Triclinic Nb4WC2N3 from first principles

Nb4WC2N3 was modelled from W5C2N3 (C2; itself made from WN by substitution) by replacing 80% of the W by Nb in an ordered pattern.

Structure relaxed by r2SCAN in the program VASP. Relaxed separately: the machine-learned potential MACE-MPA-0.

Computing times, on virtual CPUs of a shared Intel Xeon server
Method | k-points | One run
r2SCAN (VASP) | 7×7×8 | not given
r2SCAN (GPAW) | 7×7×8 | 14 min on 8 CPUs
LAK (VASP) | 7×7×8 | not given
MACE-MPA-0 | n/a | under 1 s on 1 CPU
One run is the wall time to compute the 10-atom cell from scratch, at fixed geometry with those k-points, plus any analysis of its bands, orbitals and charges, which differs between methods.

The formation energy's elemental references include diamond-cubic C. The density of states is a broadened average over interpolated bands, and can be 20% or more from the value at the Fermi level itself.

data_Nb4WC2N3
_symmetry_space_group_name_H-M 'P1'
_symmetry_Int_Tables_number 1
_cell_length_a 4.123
_cell_length_b 5.134
_cell_length_c 5.883
_cell_angle_alpha 115.85
_cell_angle_beta 101.95
_cell_angle_gamma 90.03
loop_
_atom_site_label
_atom_site_fract_x
_atom_site_fract_y
_atom_site_fract_z
C1 0.7028 0.138 0.8059
C2 0.2989 0.3365 0.2006
N1 0.8967 0.5333 0.594
N2 0.0965 0.9295 0.3978
N3 0.5048 0.7312 0.0026
Nb1 0.9993 0.9002 0.001
Nb2 0.2008 0.2993 0.801
Nb3 0.4001 0.6999 0.5998
Nb4 0.6016 0.0995 0.3984
W1 0.7985 0.4991 0.1988

Method | Formation energy (eV/atom) | Volume per atom (Å³) | Bulk modulus (GPa) | Density of states within 0.4 eV of E_F (states/eV per atom)
r2SCAN | −0.904 | 10.90 | n/a | 0.35
MACE-MPA-0 | −0.607 | 10.96 | 339 | n/a

It has no band gap in r2SCAN, and the states at the Fermi level are mainly Nb d.

At 0 K, MACE-MPA-0 finds no imaginary vibration in a supercell of 80 atoms. Its r2SCAN energy of mixing from W5C2N3 and Nb5C2N3 in the C2 structure is −80 meV/atom.